Relaxed structures: Pd7Al

One point defect at a time was put into Pd7Al: Pd-on-Al antisite; Pd vacancy (next to 12 Pd); Pd vacancy (next to 2 Al and 10 Pd). The perfect cell has 32 atoms. Its lattice was held, and the atoms relaxed.

A neutral Pd-on-Al antisite in Pd7Al (Fm-3m), 32-atom cell, relaxed in r2SCAN (VASP):
{"group": "Pm-3m", "cell": {"a": 7.785}, "sites": [["Al", "3d", 0, 0, 0.5], ["Pd", "1a", 0, 0, 0], ["Pd", "1b", 0.5, 0.5, 0.5], ["Pd", "3c", 0, 0.5, 0.5], ["Pd", "12i", 0, 0.2494, 0.2494], ["Pd", "12j", 0.246, 0.246, 0.5]]}

A neutral Pd-on-Al antisite in Pd7Al (Fm-3m), 32-atom cell, relaxed in PBEsol (Quantum ESPRESSO):
{"group": "Pm-3m", "cell": {"a": 7.732}, "sites": [["Al", "3d", 0, 0, 0.5], ["Pd", "1a", 0, 0, 0], ["Pd", "1b", 0.5, 0.5, 0.5], ["Pd", "3c", 0, 0.5, 0.5], ["Pd", "12i", 0, 0.2496, 0.2496], ["Pd", "12j", 0.2469, 0.2469, 0.5]]}

A neutral Pd vacancy (next to 12 Pd) in Pd7Al (Fm-3m), 32-atom cell, relaxed in r2SCAN (VASP):
{"group": "Pm-3m", "cell": {"a": 7.785}, "sites": [["Al", "1b", 0.5, 0.5, 0.5], ["Al", "3d", 0, 0, 0.5], ["Pd", "3c", 0, 0.5, 0.5], ["Pd", "12i", 0, 0.2462, 0.2462], ["Pd", "12j", 0.2485, 0.2485, 0.5]]}

A neutral Pd vacancy (next to 12 Pd) in Pd7Al (Fm-3m), 32-atom cell, relaxed in PBEsol (Quantum ESPRESSO):
{"group": "Pm-3m", "cell": {"a": 7.732}, "sites": [["Al", "1b", 0.5, 0.5, 0.5], ["Al", "3d", 0, 0, 0.5], ["Pd", "3c", 0, 0.5, 0.5], ["Pd", "12i", 0, 0.2464, 0.2464], ["Pd", "12j", 0.2486, 0.2486, 0.5]]}

A neutral Pd vacancy (next to 2 Al and 10 Pd) in Pd7Al (Fm-3m), 32-atom cell, relaxed in r2SCAN (VASP):
{"group": "Cmmm", "cell": {"a": 11.01, "b": 11.01, "c": 7.785}, "sites": [["Al", "4g", 0.2491, 0.5, 0], ["Al", "4j", 0, 0.2489, 0.5], ["Pd", "2b", 0, 0.5, 0], ["Pd", "2c", 0, 0.5, 0.5], ["Pd", "2d", 0, 0, 0.5], ["Pd", "4e", 0.25, 0.25, 0], ["Pd", "4f", 0.25, 0.25, 0.5], ["Pd", "4h", 0.2477, 0, 0.5], ["Pd", "4i", 0, 0.2454, 0], ["Pd", "16r", 0.1238, 0.1214, 0.2424], ["Pd", "16r", 0.125, 0.3735, 0.2502]]}

A neutral Pd vacancy (next to 2 Al and 10 Pd) in Pd7Al (Fm-3m), 32-atom cell, relaxed in PBEsol (Quantum ESPRESSO):
{"group": "Cmmm", "cell": {"a": 10.935, "b": 10.935, "c": 7.732}, "sites": [["Al", "4g", 0.2497, 0, 0], ["Al", "4j", 0, 0.2489, 0.5], ["Pd", "2b", 0, 0.5, 0], ["Pd", "2c", 0, 0.5, 0.5], ["Pd", "2d", 0, 0, 0.5], ["Pd", "4e", 0.25, 0.25, 0], ["Pd", "4f", 0.25, 0.25, 0.5], ["Pd", "4h", 0.2479, 0, 0.5], ["Pd", "4i", 0, 0.2459, 0], ["Pd", "16r", 0.1237, 0.1218, 0.2431], ["Pd", "16r", 0.1251, 0.3737, 0.2501]]}
